Relaxed structures: ScAl2N3

A uniaxial stress strained ScAl2N3 along [1-100]. Positive strain is tensile. The atoms and the rest of the lattice relaxed, so that the only stress is the imposed one.

ScAl2N3 (P-6m2), relaxed in HSE06 (VASP):
{"group": "P-6m2", "cell": {"a": 3.469, "c": 12.697}, "sites": [["Al", "1a", 0, 0, 0], ["Al", "1d", "1/3", "2/3", 0.5], ["Al", "2h", "1/3", "2/3", 0.1565], ["N", "1b", 0, 0, 0.5], ["N", "1c", "1/3", "2/3", 0], ["N", "2g", 0, 0, 0.1548], ["N", "2h", "1/3", "2/3", 0.328], ["Sc", "2g", 0, 0, 0.3273]]}

ScAl2N3 (P-6m2), relaxed in PBEsol (VASP):
{"group": "P-6m2", "cell": {"a": 3.469, "c": 12.69}, "sites": [["Al", "1a", 0, 0, 0], ["Al", "1d", "1/3", "2/3", 0.5], ["Al", "2h", "1/3", "2/3", 0.1577], ["N", "1b", 0, 0, 0.5], ["N", "1c", "1/3", "2/3", 0], ["N", "2g", 0, 0, 0.1555], ["N", "2h", "1/3", "2/3", 0.3285], ["Sc", "2g", 0, 0, 0.3276]]}

ScAl2N3 (P-6m2), -1.5% uniaxial strain along [1-100], relaxed in HSE06 (VASP):
{"group": "Amm2", "cell": {"a": 12.726, "b": 3.498, "c": 5.918}, "sites": [["Al", "2a", 0, 0, 0.9996], ["Al", "2b", 0.5, 0, 0.334], ["Al", "4c", 0.1564, 0, 0.3344], ["N", "2a", 0, 0, 0.3358], ["N", "2b", 0.5, 0, 0.9983], ["N", "4c", 0.1548, 0, 0.9984], ["N", "4c", 0.328, 0, 0.3353], ["Sc", "4c", 0.3273, 0, 0.998]]}

ScAl2N3 (P-6m2), -1.5% uniaxial strain along [1-100], relaxed in PBEsol (VASP):
{"group": "Amm2", "cell": {"a": 12.715, "b": 3.501, "c": 5.919}, "sites": [["Al", "2a", 0, 0, 0.9995], ["Al", "2b", 0.5, 0, 0.3342], ["Al", "4c", 0.1576, 0, 0.3346], ["N", "2a", 0, 0, 0.336], ["N", "2b", 0.5, 0, 0.9982], ["N", "4c", 0.1555, 0, 0.9983], ["N", "4c", 0.3285, 0, 0.3353], ["Sc", "4c", 0.3276, 0, 0.9979]]}

ScAl2N3 (P-6m2), -1.5% uniaxial strain along [1-100], relaxed in r2SCAN (VASP):
{"group": "Amm2", "cell": {"a": 12.749, "b": 3.503, "c": 5.925}, "sites": [["Al", "2a", 0, 0, 0.9997], ["Al", "2b", 0.5, 0, 0.334], ["Al", "4c", 0.1562, 0, 0.3344], ["N", "2a", 0, 0, 0.3359], ["N", "2b", 0.5, 0, 0.9983], ["N", "4c", 0.1545, 0, 0.9984], ["N", "4c", 0.328, 0, 0.3353], ["Sc", "4c", 0.3272, 0, 0.9979]]}

ScAl2N3 (P-6m2), -0.75% uniaxial strain along [1-100], relaxed in HSE06 (VASP):
{"group": "Amm2", "cell": {"a": 12.713, "b": 3.483, "c": 5.963}, "sites": [["Al", "2a", 0, 0, 0.9998], ["Al", "2b", 0.5, 0, 0.3337], ["Al", "4c", 0.1565, 0, 0.3338], ["N", "2a", 0, 0, 0.3345], ["N", "2b", 0.5, 0, 0.9992], ["N", "4c", 0.1548, 0, 0.9992], ["N", "4c", 0.328, 0, 0.3343], ["Sc", "4c", 0.3273, 0, 0.999]]}

ScAl2N3 (P-6m2), -0.75% uniaxial strain along [1-100], relaxed in PBEsol (VASP):
{"group": "Amm2", "cell": {"a": 12.704, "b": 3.485, "c": 5.964}, "sites": [["Al", "2a", 0, 0, 0.9998], ["Al", "2b", 0.5, 0, 0.3337], ["Al", "4c", 0.1576, 0, 0.3339], ["N", "2a", 0, 0, 0.3346], ["N", "2b", 0.5, 0, 0.9991], ["N", "4c", 0.1555, 0, 0.9992], ["N", "4c", 0.3285, 0, 0.3343], ["Sc", "4c", 0.3276, 0, 0.999]]}

ScAl2N3 (P-6m2), -0.75% uniaxial strain along [1-100], relaxed in r2SCAN (VASP):
{"group": "Amm2", "cell": {"a": 12.736, "b": 3.488, "c": 5.97}, "sites": [["Al", "2a", 0, 0, 0.9998], ["Al", "2b", 0.5, 0, 0.3336], ["Al", "4c", 0.1562, 0, 0.3339], ["N", "2a", 0, 0, 0.3346], ["N", "2b", 0.5, 0, 0.9992], ["N", "4c", 0.1545, 0, 0.9992], ["N", "4c", 0.328, 0, 0.3343], ["Sc", "4c", 0.3272, 0, 0.999]]}

ScAl2N3 (P-6m2), +0.75% uniaxial strain along [1-100], relaxed in HSE06 (VASP):
{"group": "Amm2", "cell": {"a": 12.681, "b": 3.455, "c": 6.053}, "sites": [["Al", "2a", 0, 0, 0.9998], ["Al", "2b", 0.5, 0, 0.667], ["Al", "4c", 0.1565, 0, 0.6671], ["N", "2a", 0, 0, 0.6678], ["N", "2b", 0.5, 0, 0.9993], ["N", "4c", 0.1548, 0, 0.9993], ["N", "4c", 0.328, 0, 0.6676], ["Sc", "4c", 0.3272, 0, 0.9991]]}

ScAl2N3 (P-6m2), +0.75% uniaxial strain along [1-100], relaxed in PBEsol (VASP):
{"group": "Amm2", "cell": {"a": 12.675, "b": 3.455, "c": 6.054}, "sites": [["Al", "2a", 0, 0, 0.9998], ["Al", "2b", 0.5, 0, 0.667], ["Al", "4c", 0.1577, 0, 0.6672], ["N", "2a", 0, 0, 0.6679], ["N", "2b", 0.5, 0, 0.9992], ["N", "4c", 0.1555, 0, 0.9992], ["N", "4c", 0.3285, 0, 0.6676], ["Sc", "4c", 0.3276, 0, 0.999]]}

ScAl2N3 (P-6m2), +0.75% uniaxial strain along [1-100], relaxed in r2SCAN (VASP):
{"group": "Amm2", "cell": {"a": 12.705, "b": 3.459, "c": 6.061}, "sites": [["Al", "2a", 0, 0, 0.9999], ["Al", "2b", 0.5, 0, 0.667], ["Al", "4c", 0.1563, 0, 0.6671], ["N", "2a", 0, 0, 0.6678], ["N", "2b", 0.5, 0, 0.9992], ["N", "4c", 0.1544, 0, 0.9993], ["N", "4c", 0.328, 0, 0.6676], ["Sc", "4c", 0.3271, 0, 0.9991]]}

ScAl2N3 (P-6m2), +1.5% uniaxial strain along [1-100], relaxed in HSE06 (VASP):
{"group": "Amm2", "cell": {"a": 12.661, "b": 3.442, "c": 6.098}, "sites": [["Al", "2a", 0, 0, 0.9997], ["Al", "2b", 0.5, 0, 0.6672], ["Al", "4c", 0.1566, 0, 0.6676], ["N", "2a", 0, 0, 0.6689], ["N", "2b", 0.5, 0, 0.9986], ["N", "4c", 0.1547, 0, 0.9986], ["N", "4c", 0.328, 0, 0.6684], ["Sc", "4c", 0.3272, 0, 0.9982]]}

ScAl2N3 (P-6m2), +1.5% uniaxial strain along [1-100], relaxed in PBEsol (VASP):
{"group": "Amm2", "cell": {"a": 12.658, "b": 3.441, "c": 6.099}, "sites": [["Al", "2a", 0, 0, 0.9996], ["Al", "2b", 0.5, 0, 0.6673], ["Al", "4c", 0.1578, 0, 0.6677], ["N", "2a", 0, 0, 0.669], ["N", "2b", 0.5, 0, 0.9984], ["N", "4c", 0.1554, 0, 0.9985], ["N", "4c", 0.3285, 0, 0.6684], ["Sc", "4c", 0.3276, 0, 0.9981]]}

ScAl2N3 (P-6m2), +1.5% uniaxial strain along [1-100], relaxed in r2SCAN (VASP):
{"group": "Amm2", "cell": {"a": 12.687, "b": 3.446, "c": 6.106}, "sites": [["Al", "2a", 0, 0, 0.9997], ["Al", "2b", 0.5, 0, 0.6672], ["Al", "4c", 0.1564, 0, 0.6676], ["N", "2a", 0, 0, 0.6689], ["N", "2b", 0.5, 0, 0.9986], ["N", "4c", 0.1544, 0, 0.9986], ["N", "4c", 0.328, 0, 0.6684], ["Sc", "4c", 0.3271, 0, 0.9982]]}

ScAl2N3 (P-6m2), +1.5% uniaxial strain along [1-100], other dimensions held, relaxed in HSE06 (VASP):
{"group": "Amm2", "cell": {"a": 12.697, "b": 3.469, "c": 6.098}, "sites": [["Al", "2a", 0, 0, 0.9998], ["Al", "2b", 0.5, 0, 0.667], ["Al", "4c", 0.1564, 0, 0.6672], ["N", "2a", 0, 0, 0.6681], ["N", "2b", 0.5, 0, 0.9991], ["N", "4c", 0.1546, 0, 0.9991], ["N", "4c", 0.3279, 0, 0.6678], ["Sc", "4c", 0.3271, 0, 0.9988]]}

ScAl2N3 (P-6m2), +1.5% uniaxial strain along [1-100], other dimensions held, relaxed in PBEsol (VASP):
{"group": "Amm2", "cell": {"a": 12.69, "b": 3.469, "c": 6.099}, "sites": [["Al", "2a", 0, 0, 0.9998], ["Al", "2b", 0.5, 0, 0.6671], ["Al", "4c", 0.1576, 0, 0.6673], ["N", "2a", 0, 0, 0.6682], ["N", "2b", 0.5, 0, 0.999], ["N", "4c", 0.1553, 0, 0.9991], ["N", "4c", 0.3285, 0, 0.6678], ["Sc", "4c", 0.3275, 0, 0.9988]]}

ScAl2N3 (P-6m2), +1.5% uniaxial strain along [1-100], other dimensions held, relaxed in r2SCAN (VASP):
{"group": "Amm2", "cell": {"a": 12.722, "b": 3.473, "c": 6.106}, "sites": [["Al", "2a", 0, 0, 0.9998], ["Al", "2b", 0.5, 0, 0.667], ["Al", "4c", 0.1562, 0, 0.6672], ["N", "2a", 0, 0, 0.6681], ["N", "2b", 0.5, 0, 0.9991], ["N", "4c", 0.1543, 0, 0.9991], ["N", "4c", 0.3279, 0, 0.6678], ["Sc", "4c", 0.3271, 0, 0.9988]]}
